Relaxed structures: TaSi2C3

Films of TaSi2C3 with (11-20) faces were cut to different thicknesses. Each has the bulk's composition, and bare surfaces. Indices refer to the conventional cell of the ordered crystal (P3m1). The in-plane lattice was held at the bulk's, and all atoms relaxed.

TaSi2C3 (P3m1), relaxed in r2SCAN (VASP):
{"group": "P3m1", "cell": {"a": 2.825, "c": 9.547}, "sites": [["C", "1b", "1/3", "2/3", 0.2726], ["C", "1b", "1/3", "2/3", 0.4297], ["C", "1c", "2/3", "1/3", 0.2166], ["Si", "1a", 0, 0, 0.5203], ["Si", "1c", "2/3", "1/3", 0.0172], ["Ta", "1a", 0, 0, 0.7935]]}

TaSi2C3 (P3m1), relaxed in PBEsol (GPAW):
{"group": "P3m1", "cell": {"a": 2.797, "c": 9.588}, "sites": [["C", "1b", "1/3", "2/3", 0.2717], ["C", "1b", "1/3", "2/3", 0.4276], ["C", "1c", "2/3", "1/3", 0.2177], ["Si", "1a", 0, 0, 0.5231], ["Si", "1c", "2/3", "1/3", 0.0174], ["Ta", "1a", 0, 0, 0.7925]]}

The (11-20) surface of TaSi2C3 (P3m1), 4.2 Å film, relaxed in r2SCAN (VASP):
18
Lattice="9.5462 0 0 0 4.8945 0 0 0 15.8176" pbc="T T F"
C 5.572 2.32 6.346
Si 9.436 0.96 6.556
Si 4.439 3.729 6.586
Ta 1.92 4.405 6.619
C 6.836 2.278 6.868
C 7.613 1.002 7.137
Si 4.623 1.47 7.909
Ta 2.014 1.926 7.909
C 7.454 3.321 7.909
Si 9.408 3.369 7.909
C 5.387 4.741 7.909
C 6.876 4.732 7.909
C 7.613 1.002 8.681
C 6.836 2.278 8.949
Si 4.439 3.729 9.232
Ta 1.92 4.405 9.199
Si 9.436 0.96 9.262
C 5.572 2.32 9.472

The (11-20) surface of TaSi2C3 (P3m1), 4.2 Å film, relaxed in PBEsol (GPAW):
18
Lattice="9.5878 0 0 0 4.8442 0 0 0 15.8176" pbc="T T F"
C 5.605 2.297 6.346
Si 9.483 0.956 6.55
Si 4.453 3.707 6.572
Ta 1.934 4.344 6.618
C 6.872 2.256 6.874
C 7.647 0.988 7.137
Si 4.617 1.463 7.909
Ta 2.011 1.883 7.909
C 7.473 3.285 7.909
Si 9.442 3.338 7.909
C 5.424 4.691 7.909
C 6.907 4.686 7.909
C 7.647 0.988 8.68
C 6.872 2.256 8.943
Si 4.453 3.707 9.246
Ta 1.934 4.344 9.2
Si 9.483 0.956 9.268
C 5.605 2.297 9.472

The (11-20) surface of TaSi2C3 (P3m1), 5.6 Å film, relaxed in r2SCAN (VASP):
24
Lattice="9.5462 0 0 0 4.8945 0 0 0 17.2264" pbc="T T F"
C 5.497 2.138 6.447
Si 4.347 3.529 6.506
Ta 2.067 4.768 6.628
Si 9.43 3.479 6.686
C 6.864 2.161 6.82
C 7.571 3.429 6.895
C 7.547 0.958 7.144
C 6.848 4.585 7.24
Si 9.404 1.01 7.273
C 5.412 4.533 7.701
Si 4.611 1.295 7.821
Ta 1.999 2.377 7.858
Si 4.611 3.742 9.405
Ta 1.999 4.824 9.369
C 5.412 2.086 9.526
C 6.848 2.138 9.987
Si 9.404 3.457 9.954
C 7.547 3.405 10.083
C 7.571 0.982 10.331
C 6.864 4.608 10.406
Si 9.43 1.032 10.54
Ta 2.067 2.321 10.598
Si 4.347 1.081 10.72
C 5.497 4.585 10.78

The (11-20) surface of TaSi2C3 (P3m1), 5.6 Å film, relaxed in PBEsol (GPAW):
24
Lattice="9.5878 0 0 0 4.8442 0 0 0 17.2264" pbc="T T F"
C 5.526 2.112 6.432
Si 4.352 3.503 6.51
Ta 2.076 4.755 6.695
C 6.891 2.127 6.831
C 7.591 3.381 6.948
Si 9.467 3.457 6.92
C 7.565 0.943 7.199
C 6.863 4.534 7.282
Si 9.415 0.966 7.616
C 5.443 4.481 7.708
Si 4.614 1.287 7.821
Ta 2.105 2.366 7.853
Si 4.614 3.709 9.405
Ta 2.105 4.788 9.373
C 5.443 2.058 9.518
Si 9.415 3.388 9.61
C 6.863 2.111 9.945
C 7.565 3.365 10.028
C 7.591 0.959 10.278
Si 9.467 1.035 10.306
C 6.891 4.549 10.395
Ta 2.076 2.333 10.531
Si 4.352 1.081 10.716
C 5.526 4.534 10.795

The (11-20) surface of TaSi2C3 (P3m1), 7.0 Å film, relaxed in r2SCAN (VASP):
30
Lattice="9.5462 0 0 0 4.8945 0 0 0 18.6352" pbc="T T F"
C 5.662 2.318 6.37
Si 4.509 3.73 6.489
Ta 2.013 4.463 6.516
Si 9.355 0.79 6.684
C 7.576 0.935 7.032
C 6.911 2.262 6.954
Si 4.594 1.476 7.741
Ta 1.978 1.973 7.835
Si 9.421 3.481 7.829
C 5.38 4.73 7.83
C 6.884 4.795 7.93
C 7.474 3.285 7.97
C 7.386 0.779 9.318
Si 9.295 0.827 9.318
C 5.359 2.31 9.318
C 6.899 2.412 9.318
Si 4.532 3.954 9.318
Ta 2.006 4.443 9.318
C 7.474 3.285 10.665
C 6.884 4.795 10.705
Ta 1.978 1.973 10.8
Si 9.421 3.481 10.806
C 5.38 4.73 10.805
Si 4.594 1.476 10.894
C 7.576 0.935 11.604
C 6.911 2.262 11.681
Si 9.355 0.79 11.951
Si 4.509 3.73 12.147
Ta 2.013 4.463 12.119
C 5.662 2.318 12.265

The (11-20) surface of TaSi2C3 (P3m1), 7.0 Å film, relaxed in PBEsol (GPAW):
30
Lattice="9.5878 0 0 0 4.8442 0 0 0 18.6352" pbc="T T F"
C 5.702 2.297 6.376
Si 4.523 3.706 6.475
Ta 2.02 4.406 6.538
Si 9.406 0.799 6.689
C 7.614 0.921 7.045
C 6.949 2.24 6.966
Si 4.603 1.459 7.745
Ta 2.02 1.945 7.84
C 5.421 4.669 7.837
Si 9.456 3.418 7.865
C 7.493 3.247 7.993
C 6.921 4.742 7.956
C 7.4 0.767 9.318
Si 9.325 0.9 9.318
C 5.393 2.284 9.318
C 6.923 2.385 9.318
Si 4.507 3.912 9.318
Ta 1.968 4.405 9.318
C 7.493 3.247 10.642
C 6.921 4.742 10.679
Ta 2.02 1.945 10.795
Si 9.456 3.418 10.771
C 5.421 4.669 10.798
Si 4.603 1.459 10.89
C 7.614 0.921 11.59
C 6.949 2.24 11.67
Si 9.406 0.799 11.946
Ta 2.02 4.406 12.097
Si 4.523 3.706 12.16
C 5.702 2.297 12.259

The (11-20) surface of TaSi2C3 (P3m1), 8.5 Å film, relaxed in r2SCAN (VASP):
36
Lattice="9.5462 0 0 0 4.8945 0 0 0 20.044" pbc="T T F"
C 5.712 2.305 6.343
Si 4.601 3.746 6.453
Ta 2.093 4.471 6.561
Si 9.411 0.815 6.796
C 6.951 2.256 6.972
C 7.626 0.944 7.07
Si 4.629 1.452 7.63
Ta 2.031 2.02 7.786
Si 9.426 3.412 7.762
C 5.403 4.72 7.833
C 7.492 3.278 7.982
C 6.917 4.801 7.996
C 5.301 2.295 9.249
Si 4.486 3.941 9.305
Ta 1.865 4.418 9.305
C 7.348 0.75 9.41
Si 9.277 0.948 9.369
C 6.826 2.372 9.366
C 7.348 3.197 10.634
Si 4.486 1.494 10.738
Ta 1.865 1.971 10.739
Si 9.277 3.395 10.675
C 6.826 4.819 10.678
C 5.301 4.743 10.795
C 6.917 2.353 12.048
C 7.492 0.831 12.062
C 5.403 2.272 12.211
Si 9.426 0.965 12.282
Ta 2.031 4.468 12.258
Si 4.629 3.9 12.414
C 7.626 3.391 12.974
C 6.951 4.703 13.072
Si 9.411 3.262 13.248
Ta 2.093 2.023 13.483
Si 4.601 1.299 13.591
C 5.712 4.752 13.701

The (11-20) surface of TaSi2C3 (P3m1), 8.5 Å film, relaxed in PBEsol (GPAW):
36
Lattice="9.5878 0 0 0 4.8442 0 0 0 20.044" pbc="T T F"
C 5.742 2.284 6.373
Si 4.596 3.719 6.453
Ta 2.081 4.419 6.562
Si 9.451 0.81 6.797
C 6.984 2.23 6.995
C 7.654 0.925 7.09
Si 4.617 1.432 7.667
Ta 2.038 1.988 7.788
Si 9.461 3.368 7.82
C 5.445 4.658 7.846
C 7.507 3.237 8.022
C 6.95 4.747 8.02
C 5.354 2.263 9.257
Si 4.491 3.894 9.311
Ta 1.917 4.404 9.289
C 7.377 0.748 9.407
Si 9.33 0.967 9.41
C 6.87 2.35 9.363
C 7.377 3.17 10.637
Si 9.33 3.389 10.634
Si 4.491 1.472 10.733
C 6.87 4.772 10.681
Ta 1.917 1.982 10.755
C 5.354 4.685 10.787
C 7.507 0.815 12.022
C 6.95 2.325 12.023
Si 9.461 0.946 12.224
C 5.445 2.236 12.198
Ta 2.038 4.41 12.256
Si 4.617 3.854 12.377
C 7.654 3.347 12.954
C 6.984 4.652 13.049
Si 9.451 3.232 13.247
Ta 2.081 1.997 13.482
Si 4.596 1.297 13.591
C 5.742 4.706 13.671
